Computed properties of Mo3WSe12 (Cm)

This crystal was modelled from MoO3 (P21/m) by replacing 25% of the Mo by W in an ordered pattern, then replacing O by Se.

Structure relaxed by r2SCAN+rVV10 in the program VASP. Also run on that structure: the hybrid HSE06 (VASP) and the hybrid LC-ωPBE (VASP). Relaxed separately: rev-vdW-DF2 (VASP).

Computing times, on virtual CPUs of a shared Intel Xeon server
Method | k-points | One run
r2SCAN+rVV10 (VASP) | 4×4×3 | 5.9 min on 8 CPUs
rev-vdW-DF2 (VASP) | 4×4×3 | 3.1 min on 12 CPUs
r2SCAN (VASP) | 4×4×3 | 10 min on 2 CPUs
SCAN+rVV10 (VASP) | 4×4×3 | 12 min on 2 CPUs
LC-ωPBE (VASP) | 2×2×2 | 6.1 min on 16 CPUs
HSE06 (VASP) | 2×2×2 | 4.5 min on 16 CPUs
One run is the wall time to compute the 16-atom cell from scratch, at fixed geometry with those k-points, plus any analysis of its bands, orbitals and charges, which differs between methods.

The cell's proportions changed by 64% as it relaxed. Spin-orbit coupling is left out of the properties listed below, though the crystal holds W. Optical values are for the mean permittivity over polarisations, from direct transitions, broadened by 0.1 eV or more, and lack excitons, local fields and phonons. They have a k-mesh of their own (6×6×4), which can leave them a few per cent off. For HSE06 and LC-ωPBE they come from the transitions of r2SCAN+rVV10, all moved by the difference between the direct gaps, which can jump by a few tenths of an eV where that gap changes its k-point or its bands. The onset of absorption is not the band gap. In tests on known crystals, it was typically 23% too low in PBEsol and 8% too low in r2SCAN, but 9% too high with the hybrid HSE06. In tests on transparent crystals, the index at 589 nm was typically 11% too high in PBEsol and 6% too high in r2SCAN, and 3 or 4% off with the hybrid HSE06. In tests on known crystals, the index and extinction at 193 nm were typically 0.1 off, and at times 0.6. A method whose gap is too narrow can find absorption in a crystal that is really transparent at that wavelength. LC-ωPBE is a long-range-corrected hybrid that was made for molecules, and leaves out a solid's screening. LC-ωPBE typically makes a semiconductor's gap 4.5 eV too wide.

Monoclinic, Cm (No. 8), with a = 12.768 Å, b = 9.245 Å, c = 8.425 Å, β = 118.9°
Se 2a (0.4822, 0, 0.501), 2a (0.9814, 0, 0.499), 4b (0.2674, 0.250, 0.500), 2a (0.8061, 0, 0.805), 2a (0.3042, 0, 0.797), 4b (0.4452, 0.253, 0.199), 2a (0.6702, 0, 0.134), 2a (0.1737, 0, 0.133), 4b (0.0784, 0.250, 0.866)
W 2a (0.6265, 0, 0.795)
Mo 2a (0.1267, 0, 0.791), 4b (0.1235, 0.249, 0.207)

Mo has 5 Se at 2.24 to 2.65 Å; W has 5 Se at 2.25 to 2.63 Å.

Property | r2SCAN+rVV10 | HSE06 | rev-vdW-DF2 | LC-ωPBE
Band gap (eV) | 0.20 | 0.60 | 0.03 | 4.78
Formation energy (eV/atom) | −0.146 | n/a | −0.074 | n/a
Volume per atom (Å³) | 27.22 | n/a | 26.91 | n/a
Onset of strong absorption (10 per μm), in eV | 1.17 | 1.40 | 0.90 | 5.05
Reflectance at 589 nm (%) | 40.5 | 44.4 | 45.3 | 20.1
Refractive index at 589 nm | 3.51 | 4.07 | 3.44 | 2.62
Extinction coefficient at 193 nm | 1.45 | 1.55 | 1.19 | 2.14